Cu3Ni3In2Sb2 (Pmm2)

This crystal was built from Pd3Ni3In2Sb2 (Pmm2; itself made from Ni3InSb by substitution) by replacing Pd by Cu.

VASP relaxed the cell in PBEsol, with PBE PAW potentials (Ni, Cu, In_d, Sb), a 500 eV cutoff, Gaussian smearing of 0.1 eV. A copy was also relaxed with the machine-learned potential PET-OMat-S.

Computing times, on virtual CPUs of a shared server
Method | k-points | One run
PBEsol (VASP) | 7×6×4 | 4 min on 2 CPUs
LAK (VASP) | 7×6×4 | 5.8 min on 6 CPUs
PET-OMat-S | n/a | under 1 s on 1 CPU
One run is the wall time to compute the 10-atom cell from scratch, at fixed geometry with those k-points, plus any analysis of its bands, orbitals and charges, which differs between methods.

The density of states is a broadened average over interpolated bands, and can be 20% or more from the value at the Fermi level itself. The properties listed below are for a state with no moment on Ni.

The crystal is orthorhombic (Pmm2). Its primitive cell in POSCAR format:
Cu3Ni3In2Sb2
1.0
4.1796 0 0
0 5.2166 0
0 0 7.3097
Ni Cu In Sb
3 3 2 2
Direct
0 0.2596 0.6632
0 0.7404 0.6632
0 0.5 0.0038
0.5 0.2402 0.1677
0.5 0.7598 0.1677
0.5 0.5 0.4994
0 0 0.9765
0.5 0 0.5255
0.5 0.5 0.8336
0 0.5 0.3327

At 0 K, PET-OMat-S finds no imaginary vibration in a supercell of 40 atoms.

Property | PBEsol | PET-OMat-S
Formation energy (eV/atom) | −0.045 | −0.010
Volume per atom (Å³) | 15.94 | 16.62
Bulk modulus (GPa) | n/a | 101
Density of states at E_F (states/eV per atom) | 0.37 | n/a

It has no band gap in PBEsol.